Monoclinic LiNb3O8 from first principles

This crystal was derived from LiTa3O8 (C2/c) by replacing Ta by Nb.

We optimised the atoms and lattice with plane-wave r2SCAN in our DFT code, keeping the symmetry. We then ran the hybrid HSE06 (our DFT code) on the result. For comparison we relaxed it with PBEsol (our DFT code) and the machine-learned potential MACE-MPA-0.

Computing times, on virtual CPUs of a shared AMD EPYC server
Method | k-points | One run
r2SCAN (our DFT code) | 3×3×4 | 49 s on 1 CPU
PBEsol (our DFT code) | 3×3×4 | 32 s on 1 CPU
r2SCAN+D3(BJ) (our DFT code) | 3×3×4 | 44 s on 2 CPUs
mTASK (VASP) | 3×3×4 | not given
TPSSh (VASP) | 2×2×2 | not given
HSE06 (our DFT code) | 2×2×2 | 49 s on 1 CPU
HSE06+BSE (VASP) | 3×3×5 | not given
MACE-MPA-0 | n/a | under 1 s on 1 CPU
One run is the wall time to compute the 24-atom cell from scratch, at fixed geometry with those k-points, plus any analysis of its bands, orbitals and charges, which differs between methods. The time of a method with +BSE in its name includes its semilocal bands and screening, but not the run whose gap it borrows.

{"space_group": "C2/c (No. 15)", "abc_angstrom": [9.471, 11.601, 5.021], "angles": [90, 90.96, 90], "sites": [["Li", "4e", 0, 0.1609, 0.75], ["O", "8f", 0.1154, 0.197, 0.1016], ["O", "8f", 0.1182, 0.6798, 0.0741], ["O", "8f", 0.1312, 0.4363, 0.078], ["O", "8f", 0.1469, 0.0493, 0.5656], ["Nb", "4e", 0, 0.3377, 0.25], ["Nb", "8f", 0.2371, 0.0908, 0.2495]]}

Li has 6 O at 2.10 to 2.34 Å; Nb has 6 O at 1.84 to 2.34 Å.

At 0 K, r2SCAN finds no imaginary vibration at the zone centre.

Property | r2SCAN | HSE06 | PBEsol | MACE-MPA-0
Band gap (eV) | 3.37 | 4.37 | 2.93 | n/a
Formation energy (eV/atom) | −2.864 | n/a | −2.685 | −2.702
Volume per atom (Å³) | 11.49 | n/a | 11.41 | 12.19
Mean static permittivity | 30.1 | n/a | 31.6 | n/a
Bulk modulus (GPa) | n/a | n/a | 103 | n/a
Harmonic-mean electron mass (m_e) | 1.525 | n/a | 1.405 | n/a

In r2SCAN the gap is indirect; the valence edge is mainly O p; the conduction edge is mainly Nb d. Excitons were added by the Bethe-Salpeter equation (HSE06+BSE, in VASP), on PBEsol bands moved rigidly to the gap of HSE06. In tests, such excitons' binding energies lay up to 35% above those of published calculations. The ions are held still. In a polar crystal their screening weakens the real binding, at times severalfold if it is well under 1 eV. The equation's k-mesh and limited bands can put its refractive index 5% off, or 10% near the absorption edge. HSE06's gap is often 1 to 3 eV too narrow in a wide-gap crystal, and about 1 eV in a thin film, which puts the excitons too low by as much, and an index up to 15% too high. In HSE06+BSE, the lowest direct exciton's binding energy is 0.51 eV and the mean refractive index at 589 nm is 2.46. The binding energy counts from the smallest direct gap, and that exciton is dark or weak.